Relaxed structures: Ca2Ru2O7

In Ca2Ru2O7, one Ca atom in 8 was replaced by Li, Mg or Lu. All runs used one cell of 44 atoms, in which the atoms and the lattice relaxed.

Ca2Ru2O7 (started in Fd-3m), relaxed in HSE06:
{"group": "I4_1/amd", "origin": 2, "cell": {"a": 7.156, "c": 10.123}, "sites": [["Ca", "8c", 0, 0, 0], ["O", "4a", 0, 0.25, 0.875], ["O", "8e", 0, 0.25, 0.1833], ["O", "16g", 0.1916, 0.0584, 0.375], ["Ru", "8d", 0, 0, 0.5]]}

Li substituting for Ca in Ca2Ru2O7 (Fd-3m), 1 in 8, relaxed in r2SCAN:
{"group": "P2/m", "cell": {"a": 7.153, "b": 7.166, "c": 10.126, "beta": 90.41}, "sites": [["Ca", "1a", 0, 0, 0], ["Ca", "1f", 0, 0.5, 0.5], ["Ca", "1h", 0.5, 0.5, 0.5], ["Ca", "4o", 0.2575, 0.2475, 0.7566], ["Li", "1d", 0.5, 0, 0], ["O", "2m", 0.2443, 0, 0.193], ["O", "2m", 0.2507, 0, 0.57], ["O", "2m", 0.2716, 0, 0.8914], ["O", "2n", 0.2442, 0.5, 0.3234], ["O", "2n", 0.249, 0.5, 0.9313], ["O", "2n", 0.2529, 0.5, 0.6307], ["O", "4o", 0.0533, 0.3049, 0.1249], ["O", "4o", 0.0549, 0.1955, 0.3761], ["O", "4o", 0.4376, 0.3136, 0.126], ["O", "4o", 0.4431, 0.1945, 0.3759], ["Ru", "1b", 0, 0.5, 0], ["Ru", "1c", 0, 0, 0.5], ["Ru", "1e", 0.5, 0.5, 0], ["Ru", "1g", 0.5, 0, 0.5], ["Ru", "4o", 0.2497, 0.2493, 0.2491]]}

Li substituting for Ca in Ca2Ru2O7 (Fd-3m), 1 in 8, relaxed in PBEsol (doubtful: the result may have an error that comes from the set-up or the analysis):
{"group": "P2/m", "cell": {"a": 7.13, "b": 7.144, "c": 10.094, "beta": 90.4}, "sites": [["Ca", "1a", 0, 0, 0], ["Ca", "1f", 0, 0.5, 0.5], ["Ca", "1h", 0.5, 0.5, 0.5], ["Ca", "4o", 0.2576, 0.2479, 0.7567], ["Li", "1d", 0.5, 0, 0], ["O", "2m", 0.2445, 0, 0.1928], ["O", "2m", 0.2506, 0, 0.5696], ["O", "2m", 0.2705, 0, 0.8906], ["O", "2n", 0.2442, 0.5, 0.3237], ["O", "2n", 0.2491, 0.5, 0.9307], ["O", "2n", 0.2528, 0.5, 0.6306], ["O", "4o", 0.0533, 0.305, 0.1249], ["O", "4o", 0.0549, 0.196, 0.3761], ["O", "4o", 0.4376, 0.3134, 0.1259], ["O", "4o", 0.4436, 0.1949, 0.3758], ["Ru", "1b", 0, 0.5, 0], ["Ru", "1c", 0, 0, 0.5], ["Ru", "1e", 0.5, 0.5, 0], ["Ru", "1g", 0.5, 0, 0.5], ["Ru", "4o", 0.2495, 0.2495, 0.2494]]}

Mg substituting for Ca in Ca2Ru2O7 (Fd-3m), 1 in 8, relaxed in r2SCAN:
44
Lattice="0.0201 -5.0567 -5.0536 0.0023 -5.0778 5.0747 -10.1302 0.0224 0.0178" pbc="T T T"
O -4.858 -4.881 -4.861
Ca -6.248 -6.31 -3.767
Ru -8.855 -3.781 -3.774
O -10.1 -5.058 -3.083
O -7.539 -7.58 -2.492
O -4.51 -7.576 -2.516
O -2.487 -5.754 -2.493
O -7.594 -4.408 -2.506
O -9.628 -2.524 -2.507
O -5.07 -5.072 -1.82
Ru -3.773 -6.311 -1.266
Ca -1.288 -3.787 -1.297
Ca -6.242 -8.789 -1.18
Ca -8.886 -6.354 -1.232
Ru -6.322 -3.791 -1.25
Ca -3.827 -1.275 -1.219
O -2.582 -7.642 -0.486
O -7.574 -2.515 -0.532
O -8.152 -10.114 0.034
O 0.014 -8.141 0.01
O -3.135 -5.064 0.027
O -0.037 -5.078 -0.003
O -5.068 -3.008 0.027
O -10.112 -2.006 0.02
O -1.839 -0.036 -0.025
O -5.028 -7.054 0.071
O -6.999 -5.03 0.052
O -2.531 -2.542 0.535
O -7.6 -7.579 0.591
Mg -3.964 -8.484 1.173
Ca -1.267 -6.41 1.256
Ru -6.346 -6.301 1.303
Ru -3.798 -3.802 1.277
Ca -8.898 -3.73 1.26
Ru -1.278 -1.271 1.263
O -5.081 -5.042 2.032
O -2.687 -7.705 2.442
O -5.564 -7.635 2.513
O -2.544 -4.446 2.545
O -0.543 -2.553 2.539
O -7.588 -5.756 2.58
O -10.116 -5.049 3.121
Ru -8.864 -6.32 3.823
Ru -1.283 -3.828 3.809

Mg substituting for Ca in Ca2Ru2O7 (Fd-3m), 1 in 8, relaxed in PBEsol (doubtful: the result may have an error that comes from the set-up or the analysis):
44
Lattice="0.0209 -5.041 -5.038 0.0019 -5.0627 5.0597 -10.0995 0.0228 0.019" pbc="T T T"
O -4.852 -4.875 -4.858
Ca -6.225 -6.295 -3.753
Ru -8.827 -3.768 -3.76
O -10.07 -5.042 -3.073
O -7.517 -7.555 -2.485
O -4.505 -7.552 -2.507
O -2.481 -5.74 -2.486
O -7.57 -4.383 -2.496
O -9.604 -2.515 -2.498
O -5.054 -5.056 -1.819
Ru -3.761 -6.294 -1.257
Ca -1.281 -3.772 -1.286
Ca -6.221 -8.753 -1.175
Ca -8.861 -6.342 -1.221
Ru -6.304 -3.778 -1.241
Ca -3.817 -1.279 -1.213
O -2.569 -7.619 -0.482
O -7.554 -2.506 -0.522
O -8.134 -10.082 0.036
O 0.014 -8.105 0.012
O -0.035 -5.062 -0.004
O -3.123 -5.049 0.028
O -5.052 -2.992 0.027
O -10.085 -2.006 0.022
O -1.836 -0.035 -0.024
O -5.013 -7.037 0.071
O -6.978 -5.014 0.054
O -2.524 -2.533 0.527
O -7.576 -7.556 0.577
Mg -3.945 -8.474 1.174
Ca -1.258 -6.398 1.246
Ru -6.325 -6.285 1.302
Ru -3.787 -3.789 1.276
Ca -8.874 -3.713 1.255
Ru -1.273 -1.269 1.262
O -5.065 -5.026 2.019
O -2.669 -7.676 2.442
O -5.545 -7.609 2.51
O -2.536 -4.419 2.537
O -0.534 -2.544 2.533
O -7.567 -5.745 2.573
O -10.084 -5.033 3.114
Ru -8.838 -6.303 3.815
Ru -1.276 -3.817 3.797

Lu substituting for Ca in Ca2Ru2O7 (Fd-3m), 1 in 8, relaxed in r2SCAN:
{"group": "P2/m", "cell": {"a": 7.184, "b": 7.17, "c": 10.146, "beta": 90.1}, "sites": [["Ca", "1b", 0, 0.5, 0], ["Ca", "1c", 0, 0, 0.5], ["Ca", "1e", 0.5, 0.5, 0], ["Ca", "4o", 0.2505, 0.2483, 0.7515], ["Lu", "1g", 0.5, 0, 0.5], ["O", "2m", 0.2499, 0, 0.9277], ["O", "2m", 0.2587, 0, 0.3289], ["O", "2m", 0.2594, 0, 0.6204], ["O", "2n", 0.2492, 0.5, 0.8759], ["O", "2n", 0.2523, 0.5, 0.5627], ["O", "2n", 0.2575, 0.5, 0.1933], ["O", "4o", 0.0535, 0.3039, 0.3742], ["O", "4o", 0.0589, 0.19, 0.1256], ["O", "4o", 0.4412, 0.1918, 0.1246], ["O", "4o", 0.4472, 0.2927, 0.3792], ["Ru", "1a", 0, 0, 0], ["Ru", "1d", 0.5, 0, 0], ["Ru", "1f", 0, 0.5, 0.5], ["Ru", "1h", 0.5, 0.5, 0.5], ["Ru", "4o", 0.2507, 0.2503, 0.2513]]}

Lu substituting for Ca in Ca2Ru2O7 (Fd-3m), 1 in 8, relaxed in PBEsol (doubtful: the result may have an error that comes from the set-up or the analysis):
{"group": "P2/m", "cell": {"a": 7.161, "b": 7.143, "c": 10.11, "beta": 90.12}, "sites": [["Ca", "1b", 0, 0.5, 0], ["Ca", "1c", 0, 0, 0.5], ["Ca", "1e", 0.5, 0.5, 0], ["Ca", "4o", 0.2503, 0.2484, 0.7516], ["Lu", "1g", 0.5, 0, 0.5], ["O", "2m", 0.2498, 0, 0.9276], ["O", "2m", 0.2589, 0, 0.6207], ["O", "2m", 0.2592, 0, 0.3293], ["O", "2n", 0.2491, 0.5, 0.8761], ["O", "2n", 0.2516, 0.5, 0.563], ["O", "2n", 0.2575, 0.5, 0.1932], ["O", "4o", 0.0535, 0.3034, 0.3743], ["O", "4o", 0.0587, 0.1901, 0.1258], ["O", "4o", 0.4415, 0.192, 0.1247], ["O", "4o", 0.4478, 0.2928, 0.3794], ["Ru", "1a", 0, 0, 0], ["Ru", "1d", 0.5, 0, 0], ["Ru", "1f", 0, 0.5, 0.5], ["Ru", "1h", 0.5, 0.5, 0.5], ["Ru", "4o", 0.2509, 0.2501, 0.2514]]}

Lu substituting for Ca in Ca2Ru2O7 (Fd-3m), 1 in 8, relaxed in HSE06:
{"group": "P2/m", "cell": {"a": 7.142, "b": 7.166, "c": 10.123, "beta": 90.16}, "sites": [["Ca", "1a", 0, 0, 0], ["Ca", "1f", 0, 0.5, 0.5], ["Ca", "1h", 0.5, 0.5, 0.5], ["Ca", "4o", 0.2477, 0.2469, 0.7473], ["Lu", "1d", 0.5, 0, 0], ["O", "2m", 0.2448, 0, 0.5719], ["O", "2m", 0.2566, 0, 0.1716], ["O", "2m", 0.2569, 0, 0.8784], ["O", "2n", 0.2506, 0.5, 0.6259], ["O", "2n", 0.2613, 0.5, 0.9412], ["O", "2n", 0.2731, 0.5, 0.3129], ["O", "4o", 0.0534, 0.3106, 0.1288], ["O", "4o", 0.0551, 0.1926, 0.372], ["O", "4o", 0.4346, 0.1879, 0.3774], ["O", "4o", 0.4429, 0.2881, 0.1192], ["Ru", "1b", 0, 0.5, 0], ["Ru", "1c", 0, 0, 0.5], ["Ru", "1e", 0.5, 0.5, 0], ["Ru", "1g", 0.5, 0, 0.5], ["Ru", "4o", 0.2516, 0.2507, 0.2494]]}
